NbW4PtAl2 (Pm)

NbW4PtAl2 was derived from NbMo4CuAl2 (Pm; itself made from Mo3Al by substitution) by replacing Cu by Pt, then replacing Mo by W.

How was it computed?
The geometry is from r2SCAN (our DFT code, 500 eV cutoff) under symmetry constraints. Values from the hybrid HSE06 (our DFT code), the hybrid HSEsol+SOC (our DFT code) and the machine-learned potential PET-OMAD-S follow a separate relaxation.

Computing times, on virtual CPUs of a shared AMD EPYC server
Method | k-points | One run
r2SCAN (our DFT code) | 7×7×7 | 1.8 min on 1 CPU
r2SCAN (VASP) | 7×7×7 | not given
mBEEF (VASP) | 7×7×7 | not given
r2SCAN+SOC (our DFT code) | 7×7×7 | 2 min on 2 CPUs
HSE06 (our DFT code) | 6×6×6 | 87 s on 4 CPUs
HSEsol+SOC (our DFT code) | 6×6×6 | 4 min on 16 CPUs
PET-OMAD-S | n/a | under 1 s on 1 CPU
One run is the wall time to compute the 8-atom cell from scratch, at fixed geometry with those k-points, plus any analysis of its bands, orbitals and charges, which differs between methods.

HSE06 tends to make a metal's bands too wide and its moments too large, so a GGA is often nearer to measurement. HSEsol+SOC tends to make a metal's bands too wide and its moments too large, so a GGA is often nearer to measurement. HSEsol is HSE06's screened hybrid on PBEsol in place of PBE. The density of states is a broadened average over interpolated bands, and can be 20% or more from the value at the Fermi level itself.

Where are the atoms?
data_NbW4PtAl2
_symmetry_space_group_name_H-M 'Pm'
_symmetry_Int_Tables_number 6
_cell_length_a 4.914
_cell_length_b 5.004
_cell_length_c 5.094
_cell_angle_alpha 90
_cell_angle_beta 90.1
_cell_angle_gamma 90
loop_
_atom_site_label
_atom_site_fract_x
_atom_site_fract_y
_atom_site_fract_z
Al1 0.006 0 0.0205
Al2 0.4969 0.5 0.4904
Pt1 0.5094 0 0.235
Nb1 0.7457 0.5 0.9905
W1 0.2442 0.5 0.989
W2 0.0002 0.2481 0.519
W3 0.4972 0 0.7366

What does the calculation predict?
Method | Formation energy (eV/atom) | Volume per atom (Å³) | Bulk modulus (GPa) | Density of states at E_F (states/eV per atom)
r2SCAN | −0.103 | 15.66 | n/a | 0.52
HSE06 | −0.092 | 15.56 | n/a | 0.42
HSEsol+SOC | n/a | 15.30 | n/a | 0.42
PET-OMAD-S | −0.062 | 15.51 | 226 | n/a

It has no band gap in r2SCAN, and the states at the Fermi level are mainly W d. It has none in HSE06 or HSEsol+SOC either.

What is known of its stability?
At 0 K, PET-OMAD-S finds no imaginary vibration in a supercell of 64 atoms.